Relaxed structures: BaSr2CaSe4

In BaSr2CaSe4, a fraction x of the Se atoms was replaced by S. Every composition used one cell of 8 atoms with 4 of these sites, and the atoms and the lattice relaxed.

BaSr2CaSe4 (P2/m), relaxed in optB88-vdW (SIESTA):
{"group": "P2/m", "cell": {"a": 7.713, "b": 4.455, "c": 7.718, "beta": 109.44}, "sites": [["Ba", "1a", 0, 0, 0], ["Ca", "1f", 0, 0.5, 0.5], ["Se", "2m", 0.2463, 0, 0.7368], ["Se", "2n", 0.2551, 0.5, 0.2645], ["Sr", "1e", 0.5, 0.5, 0], ["Sr", "1g", 0.5, 0, 0.5]]}

BaSr2CaSe3S (Pm), relaxed in PBEsol (our DFT code):
{"group": "Pm", "cell": {"a": 7.534, "b": 4.366, "c": 7.543, "beta": 109.13}, "sites": [["Ba", "1a", 0.0031, 0, 0.9963], ["Ca", "1b", 0.0053, 0.5, 0.5043], ["S", "1a", 0.2472, 0, 0.7385], ["Se", "1a", 0.7537, 0, 0.2625], ["Se", "1b", 0.2542, 0.5, 0.2645], ["Se", "1b", 0.7452, 0.5, 0.7358], ["Sr", "1a", 0.4959, 0, 0.5035], ["Sr", "1b", 0.4954, 0.5, 0.9946]]}

BaSr2CaSe3S (Pm), relaxed in AM05 (VASP):
{"group": "Pm", "cell": {"a": 7.575, "b": 4.39, "c": 7.583, "beta": 109.13}, "sites": [["Ba", "1a", 0.0031, 0, 0.9962], ["Ca", "1b", 0.0052, 0.5, 0.5041], ["S", "1a", 0.2472, 0, 0.7388], ["Se", "1a", 0.7538, 0, 0.2623], ["Se", "1b", 0.2538, 0.5, 0.2641], ["Se", "1b", 0.7456, 0.5, 0.7362], ["Sr", "1a", 0.4959, 0, 0.5034], ["Sr", "1b", 0.4955, 0.5, 0.9948]]}

BaSr2CaSe3S (Pm), relaxed in optB88-vdW (SIESTA):
{"group": "Pm", "cell": {"a": 7.635, "b": 4.423, "c": 7.645, "beta": 109.16}, "sites": [["Ba", "1a", 0.0029, 0, 0.9964], ["Ca", "1b", 0.0052, 0.5, 0.5041], ["S", "1a", 0.2473, 0, 0.738], ["Se", "1a", 0.7536, 0, 0.2631], ["Se", "1b", 0.2547, 0.5, 0.2651], ["Se", "1b", 0.7448, 0.5, 0.735], ["Sr", "1a", 0.496, 0, 0.5033], ["Sr", "1b", 0.4956, 0.5, 0.9948]]}

BaSr2CaSe2S2 (P2/m), relaxed in PBEsol (our DFT code):
{"group": "P2/m", "cell": {"a": 7.459, "b": 4.339, "c": 7.468, "beta": 108.85}, "sites": [["Ba", "1a", 0, 0, 0], ["Ca", "1f", 0, 0.5, 0.5], ["S", "2m", 0.2474, 0, 0.7387], ["Se", "2n", 0.2544, 0.5, 0.265], ["Sr", "1e", 0.5, 0.5, 0], ["Sr", "1g", 0.5, 0, 0.5]]}

BaSr2CaSe2S2 (P2/m), relaxed in AM05 (VASP):
{"group": "P2/m", "cell": {"a": 7.498, "b": 4.362, "c": 7.508, "beta": 108.84}, "sites": [["Ba", "1a", 0, 0, 0], ["Ca", "1f", 0, 0.5, 0.5], ["S", "2m", 0.2473, 0, 0.7391], ["Se", "2n", 0.2539, 0.5, 0.2646], ["Sr", "1e", 0.5, 0.5, 0], ["Sr", "1g", 0.5, 0, 0.5]]}

BaSr2CaSe2S2 (P2/m), relaxed in r2SCAN+D3(BJ)-ATM (our DFT code):
{"group": "P2/m", "cell": {"a": 7.517, "b": 4.372, "c": 7.531, "beta": 108.85}, "sites": [["Ba", "1a", 0, 0, 0], ["Ca", "1f", 0, 0.5, 0.5], ["S", "2m", 0.2475, 0, 0.7385], ["Se", "2n", 0.2546, 0.5, 0.2653], ["Sr", "1e", 0.5, 0.5, 0], ["Sr", "1g", 0.5, 0, 0.5]]}

BaSr2CaSe2S2 (P2/m), relaxed in optB88-vdW (SIESTA):
{"group": "P2/m", "cell": {"a": 7.56, "b": 4.395, "c": 7.571, "beta": 108.89}, "sites": [["Ba", "1a", 0, 0, 0], ["Ca", "1f", 0, 0.5, 0.5], ["S", "2m", 0.2472, 0, 0.7381], ["Se", "2n", 0.2548, 0.5, 0.2656], ["Sr", "1e", 0.5, 0.5, 0], ["Sr", "1g", 0.5, 0, 0.5]]}

BaSr2CaSeS3 (Pm), relaxed in PBEsol (our DFT code):
{"group": "Pm", "cell": {"a": 7.395, "b": 4.286, "c": 7.406, "beta": 109.11}, "sites": [["Ba", "1a", 0.006, 0, 0.0065], ["Ca", "1b", 0.0034, 0.5, 0.498], ["S", "1a", 0.2461, 0, 0.7373], ["S", "1a", 0.7524, 0, 0.2612], ["S", "1b", 0.2548, 0.5, 0.2648], ["Se", "1b", 0.7456, 0.5, 0.7353], ["Sr", "1a", 0.4936, 0, 0.4943], ["Sr", "1b", 0.4983, 0.5, 0.0026]]}

BaSr2CaSeS3 (Pm), relaxed in AM05 (VASP):
{"group": "Pm", "cell": {"a": 7.434, "b": 4.309, "c": 7.445, "beta": 109.11}, "sites": [["Ba", "1a", 0.0059, 0, 0.0065], ["Ca", "1b", 0.0034, 0.5, 0.4981], ["S", "1a", 0.246, 0, 0.7375], ["S", "1a", 0.7525, 0, 0.2609], ["S", "1b", 0.2543, 0.5, 0.2643], ["Se", "1b", 0.746, 0.5, 0.7357], ["Sr", "1a", 0.4936, 0, 0.4943], ["Sr", "1b", 0.4984, 0.5, 0.0026]]}

BaSr2CaSeS3 (Pm), relaxed in optB88-vdW (SIESTA):
{"group": "Pm", "cell": {"a": 7.496, "b": 4.343, "c": 7.508, "beta": 109.13}, "sites": [["Ba", "1a", 0.0058, 0, 0.0063], ["Ca", "1b", 0.0032, 0.5, 0.4981], ["S", "1a", 0.246, 0, 0.7365], ["S", "1a", 0.7525, 0, 0.2619], ["S", "1b", 0.2552, 0.5, 0.2654], ["Se", "1b", 0.7451, 0.5, 0.7347], ["Sr", "1a", 0.4938, 0, 0.4945], ["Sr", "1b", 0.4984, 0.5, 0.0025]]}

BaSr2CaS4 (P2/m), relaxed in AM05 (VASP):
{"group": "P2/m", "cell": {"a": 7.373, "b": 4.258, "c": 7.385, "beta": 109.41}, "sites": [["Ba", "1a", 0, 0, 0], ["Ca", "1f", 0, 0.5, 0.5], ["S", "2m", 0.2462, 0, 0.7375], ["S", "2n", 0.2546, 0.5, 0.2638], ["Sr", "1e", 0.5, 0.5, 0], ["Sr", "1g", 0.5, 0, 0.5]]}

BaSr2CaS4 (P2/m), relaxed in r2SCAN+D3(BJ)-ATM (our DFT code):
{"group": "P2/m", "cell": {"a": 7.393, "b": 4.269, "c": 7.408, "beta": 109.4}, "sites": [["Ba", "1a", 0, 0, 0], ["Ca", "1f", 0, 0.5, 0.5], ["S", "2m", 0.2464, 0, 0.737], ["S", "2n", 0.2554, 0.5, 0.2647], ["Sr", "1e", 0.5, 0.5, 0], ["Sr", "1g", 0.5, 0, 0.5]]}

BaSr2CaS4 (P2/m), relaxed in optB88-vdW (SIESTA):
{"group": "P2/m", "cell": {"a": 7.436, "b": 4.294, "c": 7.448, "beta": 109.41}, "sites": [["Ba", "1a", 0, 0, 0], ["Ca", "1f", 0, 0.5, 0.5], ["S", "2m", 0.2463, 0, 0.7365], ["S", "2n", 0.2554, 0.5, 0.265], ["Sr", "1e", 0.5, 0.5, 0], ["Sr", "1g", 0.5, 0, 0.5]]}
